Relaxed structures: Hg2Zn2Se3Te

One point defect at a time was put into Hg2Zn2Se3Te: Se interstitial; H interstitial; F interstitial. The perfect cell has 32 atoms. Its lattice was held, and the atoms relaxed.

Hg2Zn2Se3Te (P-4m2), relaxed in PBEsol:
{"group": "P-4m2", "cell": {"a": 4.211, "c": 12.049}, "sites": [["Hg", "2g", 0, 0.5, 0.6499], ["Se", "1a", 0, 0, 0], ["Se", "2f", 0.5, 0.5, 0.2162], ["Te", "1d", 0, 0, 0.5], ["Zn", "2g", 0, 0.5, 0.1086]]}

A neutral Se interstitial in Hg2Zn2Se3Te (P-4m2), 32-atom cell, relaxed in r2SCAN (doubtful: the cell, or its vacuum, may be too small for this result):
33
Lattice="0 8.4775 0 -8.4775 0 0 4.2388 4.2388 12.1427" pbc="T T T"
Se -4.188 4.187 -0.001
Se -8.424 4.198 0.069
Se 0.044 8.522 0.173
Zn -4.174 6.383 1.152
Zn -0.006 6.321 1.326
Zn -4.242 2.124 1.377
Zn 0.096 2.169 1.468
Se -6.244 6.35 2.467
Se -2.143 6.307 2.536
Se -2.074 2.209 2.681
Se -6.263 2.119 2.768
Hg -1.66 8.459 3.971
Hg -5.678 4.381 4.125
Hg -5.894 8.298 4.225
Hg -1.873 4.286 4.346
Te 0.364 5.155 5.728
Te 0.257 8.054 5.868
Se 0.607 2.319 6.037
Te -3.877 8.604 6.096
Te -3.966 4.082 6.234
Hg -5.46 10.383 7.485
Hg -4.28 6.407 7.709
Hg -0.814 10.731 8.046
Hg -0.07 5.936 8.341
Se -2.243 6.344 9.624
Se 2.249 6.364 9.551
Se -2.595 10.616 9.729
Se 1.824 10.619 9.735
Zn 2.269 4.262 10.89
Zn -2.068 8.5 10.887
Zn 2.198 8.483 10.875
Zn -2.122 4.231 10.958
Se 0.069 4.317 12.132

A neutral Se interstitial in Hg2Zn2Se3Te (P-4m2), 32-atom cell, relaxed in PBEsol (doubtful: the cell, or its vacuum, may be too small for this result):
33
Lattice="0 8.4212 0 -8.4212 0 0 4.2106 4.2106 12.0489" pbc="T T T"
Se -8.365 4.169 0.082
Se 0.053 8.462 0.152
Zn -4.141 6.338 1.138
Zn 0.003 6.291 1.322
Zn -4.224 2.108 1.382
Zn 0.105 2.136 1.464
Se -6.196 6.309 2.451
Se -2.124 6.284 2.523
Se -2.058 2.144 2.658
Se -6.226 2.111 2.786
Hg -1.746 8.383 4.048
Hg -5.681 4.376 4.139
Hg -1.869 4.24 4.229
Hg -5.861 8.239 4.19
Te 0.336 5.045 5.686
Te 0.264 7.952 5.842
Se 0.596 2.263 5.958
Te -3.874 8.576 6.064
Te -3.898 4.067 6.182
Hg -5.454 10.435 7.381
Hg -4.179 6.373 7.66
Hg -0.79 10.627 7.998
Hg -0.025 6.018 8.265
Se -2.208 6.309 9.549
Se 2.274 6.318 9.467
Se -2.618 10.536 9.628
Se 1.777 10.54 9.642
Zn -2.094 4.184 10.847
Zn 2.247 4.225 10.797
Zn 2.198 8.42 10.784
Zn -2.054 8.456 10.806
Se 0.068 4.289 12.033
Se 0.059 8.365 12.047

A neutral H interstitial in Hg2Zn2Se3Te (P-4m2), 32-atom cell, relaxed in r2SCAN:
33
Lattice="0 8.4775 0 -8.4775 0 0 4.2388 4.2388 12.1427" pbc="T T T"
Zn -4.188 2.145 1.21
Zn -0.117 2.208 1.194
Zn -0.043 6.412 1.248
Zn -4.241 6.383 1.258
Se -6.401 2.365 2.475
Se -6.371 6.328 2.541
Se -2.135 6.388 2.543
Se -2.145 2.162 2.57
H -6.464 9.572 3.227
Hg -1.664 8.484 4.086
Hg -2.365 4.286 4.158
Hg -6.602 4.374 4.424
Hg -5.852 7.75 4.707
Te 0.317 8.698 6.013
Te -4.377 4.203 6.083
Te -0.293 4.338 6.084
Te -3.683 8.454 6.182
Hg -0.054 6.569 7.778
Hg -4.252 6.308 7.941
Hg -4.402 10.519 7.895
Hg -0.084 10.744 7.968
Se -2.089 6.398 9.511
Se 2.068 6.405 9.479
Se -2.215 10.654 9.523
Se 2.059 10.652 9.562
Zn -2.128 4.285 10.796
Zn 2.106 4.315 10.805
Zn -2.125 8.527 10.766
Zn 2.101 8.5 10.782
Se -0.024 4.266 12.113
Se 4.226 4.308 12.11
Se -4.249 8.546 12.069
Se -0.013 8.51 12.092

A neutral H interstitial in Hg2Zn2Se3Te (P-4m2), 32-atom cell, relaxed in PBEsol:
33
Lattice="0 8.4212 0 -8.4212 0 0 4.2106 4.2106 12.0489" pbc="T T T"
Zn -4.168 2.142 1.2
Zn -0.098 2.18 1.191
Zn -0.028 6.366 1.244
Zn -4.211 6.337 1.251
Se -2.129 2.182 2.544
Se -6.349 2.364 2.462
Se -6.322 6.336 2.535
Se -2.116 6.314 2.522
H -6.383 9.515 3.27
Hg -1.826 8.44 4.008
Hg -2.244 4.262 4.177
Hg -6.465 4.373 4.342
Hg -5.963 7.791 4.713
Te -4.292 4.183 6.03
Te -0.182 4.257 6.036
Te 0.133 8.588 5.968
Te -3.737 8.395 6.127
Hg -0.067 6.454 7.728
Hg -4.335 10.479 7.834
Hg -4.231 6.259 7.873
Hg -0.032 10.614 7.906
Se -2.091 6.351 9.431
Se 2.046 6.366 9.392
Se -2.174 10.589 9.425
Se 2.072 10.58 9.485
Zn -2.108 4.254 10.712
Zn 2.093 4.292 10.716
Zn 2.095 8.441 10.701
Zn -2.112 8.475 10.667
Se -0.015 4.239 12.02
Se -4.22 4.272 12.013
Se -4.21 8.485 11.977
Se -0.017 8.459 11.985

A neutral F interstitial in Hg2Zn2Se3Te (P-4m2), 32-atom cell, spin-polarized, relaxed in r2SCAN:
33
Lattice="0 8.4775 0 -8.4775 0 0 4.2388 4.2388 12.1427" pbc="T T T"
Se 0.001 8.411 0.149
Zn -4.238 1.998 1.214
Zn -4.238 6.353 1.214
Zn 0.001 2.416 1.449
Zn 0.001 5.935 1.447
Se -6.276 2.01 2.576
Se -2.201 2.01 2.577
Se -6.275 6.336 2.577
Se -2.201 6.337 2.577
F 0 4.175 2.651
Hg -6.256 4.172 4.107
Hg -2.222 4.173 4.105
Hg -6.388 8.411 4.214
Hg -2.107 8.411 4.218
Te 0.001 4.175 5.941
Te -4.237 4.177 6.08
Te -4.245 8.416 6.055
Te -0.005 8.414 6.072
Hg 0.003 6.18 7.848
Hg 0.002 10.648 7.848
Hg -4.236 6.32 7.91
Hg -4.236 10.513 7.91
Se -2.1 6.259 9.47
Se 2.104 6.259 9.471
Se -2.1 10.567 9.471
Se 2.103 10.567 9.47
Zn -2.063 8.412 10.705
Zn 2.064 8.413 10.705
Zn -2.251 4.174 10.883
Zn 2.252 4.174 10.883
Se -4.238 8.413 11.855
Se 0.001 12.652 12.003
Se 0.001 8.414 12.086
